Relaxed structures: Hf3ZrO8

In Hf3ZrO8, every Zr atom was replaced by Ti, Ge, Nb or Sn. Each began in the structure of Hf3ZrO8, and the atoms and the lattice relaxed within its symmetry.

Hf3TiO8 (P2/m), unstable to distortion according to a learned potential, relaxed in r2SCAN (VASP):
{"group": "P2/m", "cell": {"a": 4.755, "b": 3.157, "c": 9.517, "beta": 90.33}, "sites": [["Hf", "1c", 0, 0, 0.5], ["Hf", "2n", 0.4983, 0.5, 0.2427], ["O", "2m", 0.2943, 0, 0.1441], ["O", "2m", 0.3066, 0, 0.6568], ["O", "2n", 0.1863, 0.5, 0.9078], ["O", "2n", 0.1969, 0.5, 0.4004], ["Ti", "1a", 0, 0, 0]]}

Hf3TiO8 (P2/m), unstable to distortion according to a learned potential, relaxed in PBEsol (VASP):
{"group": "P2/m", "cell": {"a": 4.748, "b": 3.147, "c": 9.504, "beta": 90.3}, "sites": [["Hf", "1c", 0, 0, 0.5], ["Hf", "2n", 0.4986, 0.5, 0.2424], ["O", "2m", 0.294, 0, 0.1438], ["O", "2m", 0.3061, 0, 0.657], ["O", "2n", 0.1857, 0.5, 0.908], ["O", "2n", 0.1974, 0.5, 0.4004], ["Ti", "1a", 0, 0, 0]]}

Hf3NbO8 (P2/m), relaxed in PBEsol (VASP):
{"group": "P2/m", "cell": {"a": 4.83, "b": 3.151, "c": 9.619, "beta": 90.45}, "sites": [["Hf", "1c", 0, 0, 0.5], ["Hf", "2n", 0.4982, 0.5, 0.249], ["Nb", "1a", 0, 0, 0], ["O", "2m", 0.2996, 0, 0.1485], ["O", "2m", 0.3094, 0, 0.6518], ["O", "2n", 0.1922, 0.5, 0.4005], ["O", "2n", 0.196, 0.5, 0.9006]]}

Hf3SnO8 (P2/m), relaxed in r2SCAN (VASP):
{"group": "P2/m", "cell": {"a": 4.81, "b": 3.203, "c": 9.616, "beta": 90.24}, "sites": [["Hf", "1c", 0, 0, 0.5], ["Hf", "2n", 0.4992, 0.5, 0.2494], ["O", "2m", 0.3048, 0, 0.1514], ["O", "2m", 0.3058, 0, 0.6537], ["O", "2n", 0.1937, 0.5, 0.9018], ["O", "2n", 0.1956, 0.5, 0.4032], ["Sn", "1a", 0, 0, 0]]}

Hf3SnO8 (P2/m), relaxed in PBEsol (VASP):
{"group": "P2/m", "cell": {"a": 4.808, "b": 3.198, "c": 9.615, "beta": 90.25}, "sites": [["Hf", "1c", 0, 0, 0.5], ["Hf", "2n", 0.4993, 0.5, 0.25], ["O", "2m", 0.3056, 0, 0.6536], ["O", "2m", 0.3056, 0, 0.152], ["O", "2n", 0.1941, 0.5, 0.9013], ["O", "2n", 0.1958, 0.5, 0.4035], ["Sn", "1a", 0, 0, 0]]}

Hf3TiO8 (P2/m), held on the lattice of Hf3ZrO8, relaxed in r2SCAN (VASP):
{"group": "P2/m", "cell": {"a": 4.83, "b": 3.22, "c": 9.662, "beta": 90.08}, "sites": [["Hf", "1c", 0, 0, 0.5], ["Hf", "2n", 0.4979, 0.5, 0.7569], ["O", "2m", 0.2952, 0, 0.855], ["O", "2m", 0.3088, 0, 0.3428], ["O", "2n", 0.1862, 0.5, 0.0918], ["O", "2n", 0.1944, 0.5, 0.5989], ["Ti", "1a", 0, 0, 0]]}

Hf3TiO8 (P2/m), held on the lattice of Hf3ZrO8, relaxed in PBEsol (VASP):
{"group": "P2/m", "cell": {"a": 4.822, "b": 3.209, "c": 9.643, "beta": 90.06}, "sites": [["Hf", "1c", 0, 0, 0.5], ["Hf", "2n", 0.4982, 0.5, 0.7572], ["O", "2m", 0.2951, 0, 0.8553], ["O", "2m", 0.3085, 0, 0.3427], ["O", "2n", 0.1856, 0.5, 0.0916], ["O", "2n", 0.1948, 0.5, 0.599], ["Ti", "1a", 0, 0, 0]]}
